Relaxed structures: Lu2MoO6

In Lu2MoO6, every Lu atom was replaced by Sc or In. Each began in the structure of Lu2MoO6, and the atoms and the lattice relaxed within its symmetry.

Lu2MoO6 (I-42m), relaxed in HSE06 (VASP):
{"group": "I-42m", "cell": {"a": 4.031, "c": 15.163}, "sites": [["Lu", "4e", 0, 0, 0.3148], ["Mo", "2a", 0, 0, 0], ["O", "4d", 0, 0.5, 0.25], ["O", "8i", 0.2428, 0.2428, 0.0712]]}

Lu2MoO6 (I-42m), relaxed in PBEsol (VASP):
{"group": "I-42m", "cell": {"a": 3.998, "c": 15.082}, "sites": [["Lu", "4e", 0, 0, 0.3144], ["Mo", "2a", 0, 0, 0], ["O", "4d", 0, 0.5, 0.25], ["O", "8i", 0.2468, 0.2468, 0.072]]}

Lu2MoO6 (I-42m), relaxed in r2SCAN (VASP):
{"group": "I-42m", "cell": {"a": 4.017, "c": 15.149}, "sites": [["Lu", "4e", 0, 0, 0.3147], ["Mo", "2a", 0, 0, 0], ["O", "4d", 0, 0.5, 0.25], ["O", "8i", 0.2457, 0.2457, 0.0717]]}

In2MoO6 (I-42m), relaxed in PBEsol (VASP):
{"group": "I-42m", "cell": {"a": 3.965, "c": 14.745}, "sites": [["In", "4e", 0, 0, 0.314], ["Mo", "2a", 0, 0, 0], ["O", "4d", 0, 0.5, 0.25], ["O", "8i", 0.2497, 0.2497, 0.073]]}

Sc2MoO6 (I-42m), held on the lattice of Lu2MoO6, relaxed in HSE06 (VASP):
{"group": "I-42m", "cell": {"a": 4.031, "c": 15.164}, "sites": [["Mo", "2a", 0, 0, 0], ["O", "4d", 0, 0.5, 0.25], ["O", "8i", 0.2425, 0.2425, 0.0733], ["Sc", "4e", 0, 0, 0.3119]]}

Sc2MoO6 (I-42m), held on the lattice of Lu2MoO6, relaxed in PBEsol (VASP):
{"group": "I-42m", "cell": {"a": 3.998, "c": 15.082}, "sites": [["Mo", "2a", 0, 0, 0], ["O", "4d", 0, 0.5, 0.25], ["O", "8i", 0.2466, 0.2466, 0.0742], ["Sc", "4e", 0, 0, 0.3119]]}

Sc2MoO6 (I-42m), held on the lattice of Lu2MoO6, relaxed in r2SCAN (VASP):
{"group": "I-42m", "cell": {"a": 4.017, "c": 15.148}, "sites": [["Mo", "2a", 0, 0, 0], ["O", "4d", 0, 0.5, 0.25], ["O", "8i", 0.2455, 0.2455, 0.0738], ["Sc", "4e", 0, 0, 0.312]]}
